Relaxed structures: Zr4NiZn3

Films of Zr4NiZn3 with (110) faces were cut to different thicknesses. Each has the bulk's composition, and bare surfaces. The in-plane lattice was held at the bulk's, and all atoms relaxed.

The (110) surface of Zr4NiZn3 (P4/mmm), 4.6 Å film, relaxed in r2SCAN:
16
Lattice="13.2208 0 0 0 4.6436 0 0 0 15.2964" pbc="T T F"
Zr 5.045 2.322 6.317
Zr 8.176 2.322 6.317
Zr 1.618 2.322 6.483
Zr 11.603 2.322 6.483
Zn 6.61 0 6.585
Zn 3.407 0 6.65
Zn 9.814 0 6.65
Ni 0 0 6.97
Ni 0 2.322 8.326
Zn 3.407 2.322 8.646
Zn 9.814 2.322 8.646
Zn 6.61 2.322 8.712
Zr 1.618 0 8.813
Zr 11.603 0 8.813
Zr 5.045 0 8.979
Zr 8.176 0 8.979

The (110) surface of Zr4NiZn3 (P4/mmm), 4.6 Å film, relaxed in PBEsol:
16
Lattice="13.1519 0 0 0 4.592 0 0 0 15.2964" pbc="T T F"
Zr 5.022 2.296 6.339
Zr 8.13 2.296 6.339
Zr 1.605 2.296 6.488
Zr 11.547 2.296 6.488
Zn 6.576 0 6.587
Zn 3.384 0 6.662
Zn 9.767 0 6.662
Ni 0 0 6.961
Ni 0 2.296 8.335
Zn 3.384 2.296 8.635
Zn 9.767 2.296 8.635
Zn 6.576 2.296 8.71
Zr 1.605 0 8.808
Zr 11.547 0 8.808
Zr 5.022 0 8.957
Zr 8.13 0 8.957

The (110) surface of Zr4NiZn3 (P4/mmm), 6.9 Å film, relaxed in r2SCAN:
24
Lattice="13.2208 0 0 0 4.6436 0 0 0 17.5928" pbc="T T F"
Zn 3.183 0 6.365
Zn 10.038 0 6.365
Zr 1.452 2.322 6.4
Zr 11.769 2.322 6.4
Zn 6.61 0 6.455
Zr 4.794 2.322 6.649
Zr 8.427 2.322 6.649
Ni 0 0 6.806
Zr 1.582 0 8.796
Zr 4.91 0 8.796
Zr 8.311 0 8.796
Zr 11.638 0 8.796
Ni 0 2.322 8.796
Zn 3.062 2.322 8.796
Zn 6.61 2.322 8.796
Zn 10.158 2.322 8.796
Ni 0 0 10.786
Zr 4.794 2.322 10.944
Zr 8.427 2.322 10.944
Zn 6.61 0 11.138
Zn 3.183 0 11.228
Zn 10.038 0 11.228
Zr 1.452 2.322 11.193
Zr 11.769 2.322 11.193

The (110) surface of Zr4NiZn3 (P4/mmm), 6.9 Å film, relaxed in PBEsol:
24
Lattice="13.1519 0 0 0 4.592 0 0 0 17.5928" pbc="T T F"
Zn 3.158 0 6.389
Zn 9.994 0 6.389
Zr 1.434 2.296 6.424
Zr 11.718 2.296 6.424
Zn 6.576 0 6.482
Zr 4.766 2.296 6.693
Zr 8.386 2.296 6.693
Ni 0 0 6.818
Zr 1.573 0 8.796
Zr 4.878 0 8.796
Zr 8.274 0 8.796
Zr 11.579 0 8.796
Ni 0 2.296 8.796
Zn 3.03 2.296 8.796
Zn 6.576 2.296 8.796
Zn 10.122 2.296 8.796
Ni 0 0 10.775
Zr 4.766 2.296 10.9
Zr 8.386 2.296 10.9
Zn 6.576 0 11.11
Zn 3.158 0 11.204
Zn 9.994 0 11.204
Zr 1.434 2.296 11.168
Zr 11.718 2.296 11.168

The (110) surface of Zr4NiZn3 (P4/mmm), 9.2 Å film, relaxed in r2SCAN:
32
Lattice="13.2208 0 0 0 4.6436 0 0 0 19.8892" pbc="T T F"
Zr 1.549 2.322 6.414
Zr 4.951 2.322 6.445
Zr 8.27 2.322 6.445
Zr 11.672 2.322 6.414
Zn 3.258 0 6.497
Zn 6.61 0 6.456
Zn 9.962 0 6.497
Ni 0 0 6.755
Ni 0 2.322 8.371
Zn 3.224 2.322 8.712
Zn 6.61 2.322 8.746
Zn 9.997 2.322 8.712
Zr 1.534 0 8.83
Zr 4.925 0 8.816
Zr 8.295 0 8.816
Zr 11.687 0 8.83
Zn 6.61 0 11.144
Zr 1.534 2.322 11.059
Zr 4.925 2.322 11.073
Zr 8.295 2.322 11.073
Zr 11.687 2.322 11.059
Zn 3.224 0 11.178
Zn 9.997 0 11.178
Ni 0 0 11.519
Ni 0 2.322 13.134
Zr 4.951 0 13.444
Zr 8.27 0 13.444
Zn 3.258 2.322 13.392
Zn 6.61 2.322 13.433
Zn 9.962 2.322 13.392
Zr 1.549 0 13.475
Zr 11.672 0 13.475

The (110) surface of Zr4NiZn3 (P4/mmm), 9.2 Å film, relaxed in PBEsol:
32
Lattice="13.1519 0 0 0 4.592 0 0 0 19.8892" pbc="T T F"
Zn 3.237 0 6.522
Zn 6.576 0 6.481
Zn 9.915 0 6.522
Zr 1.532 2.296 6.467
Zr 4.92 2.296 6.518
Zr 8.232 2.296 6.518
Zr 11.62 2.296 6.467
Ni 0 0 6.775
Ni 0 2.296 8.43
Zn 3.201 2.296 8.732
Zn 9.951 2.296 8.732
Zr 1.526 0 8.849
Zr 4.896 0 8.83
Zr 8.256 0 8.83
Zr 11.626 0 8.849
Zn 6.576 2.296 8.775
Zr 1.526 2.296 11.041
Zr 11.626 2.296 11.041
Zn 6.576 0 11.114
Zr 4.896 2.296 11.06
Zr 8.256 2.296 11.06
Zn 3.201 0 11.157
Zn 9.951 0 11.157
Ni 0 0 11.459
Ni 0 2.296 13.114
Zr 1.532 0 13.422
Zr 4.92 0 13.371
Zr 8.232 0 13.371
Zr 11.62 0 13.422
Zn 3.237 2.296 13.367
Zn 6.576 2.296 13.408
Zn 9.915 2.296 13.367

The (110) surface of Zr4NiZn3 (P4/mmm), 11.5 Å film, relaxed in r2SCAN:
40
Lattice="13.2208 0 0 0 4.6436 0 0 0 22.1856" pbc="T T F"
Zn 3.255 0 6.429
Zn 6.61 0 6.389
Zn 9.966 0 6.429
Zr 1.544 2.322 6.43
Zr 11.677 2.322 6.43
Zr 4.933 2.322 6.452
Zr 8.288 2.322 6.452
Ni 0 0 6.773
Ni 0 2.322 8.449
Zn 3.229 2.322 8.738
Zn 9.992 2.322 8.738
Zr 1.553 0 8.816
Zr 4.941 0 8.765
Zr 8.28 0 8.765
Zr 11.668 0 8.816
Zn 6.61 2.322 8.768
Ni 0 0 11.093
Zn 3.274 0 11.093
Zn 6.61 0 11.093
Zn 9.946 0 11.093
Zr 1.551 2.322 11.093
Zr 4.91 2.322 11.093
Zr 8.311 2.322 11.093
Zr 11.67 2.322 11.093
Zr 1.553 0 13.37
Zr 4.941 0 13.421
Zr 8.28 0 13.421
Zr 11.668 0 13.37
Zn 3.229 2.322 13.447
Zn 6.61 2.322 13.417
Zn 9.992 2.322 13.447
Ni 0 2.322 13.737
Ni 0 0 15.413
Zr 4.933 2.322 15.733
Zr 8.288 2.322 15.733
Zn 3.255 0 15.756
Zn 6.61 0 15.797
Zn 9.966 0 15.756
Zr 1.544 2.322 15.756
Zr 11.677 2.322 15.756

The (110) surface of Zr4NiZn3 (P4/mmm), 11.5 Å film, relaxed in PBEsol:
40
Lattice="13.1519 0 0 0 4.592 0 0 0 22.1856" pbc="T T F"
Zn 6.576 0 6.399
Zn 3.231 0 6.469
Zn 9.921 0 6.469
Zr 1.522 2.296 6.507
Zr 4.906 2.296 6.546
Zr 8.246 2.296 6.546
Zr 11.63 2.296 6.507
Ni 0 0 6.815
Ni 0 2.296 8.545
Zr 4.92 0 8.786
Zr 8.232 0 8.786
Zn 3.21 2.296 8.778
Zn 6.576 2.296 8.817
Zn 9.942 2.296 8.778
Zr 1.552 0 8.855
Zr 11.6 0 8.855
Ni 0 0 11.093
Zn 3.264 0 11.093
Zn 6.576 0 11.093
Zn 9.888 0 11.093
Zr 1.536 2.296 11.093
Zr 4.878 2.296 11.093
Zr 8.274 2.296 11.093
Zr 11.616 2.296 11.093
Zr 1.552 0 13.331
Zr 11.6 0 13.331
Zr 4.92 0 13.4
Zr 8.232 0 13.4
Zn 3.21 2.296 13.408
Zn 6.576 2.296 13.369
Zn 9.942 2.296 13.408
Ni 0 2.296 13.64
Ni 0 0 15.371
Zr 4.906 2.296 15.64
Zr 8.246 2.296 15.64
Zn 3.231 0 15.716
Zn 9.921 0 15.716
Zr 1.522 2.296 15.679
Zr 11.63 2.296 15.679
Zn 6.576 0 15.787
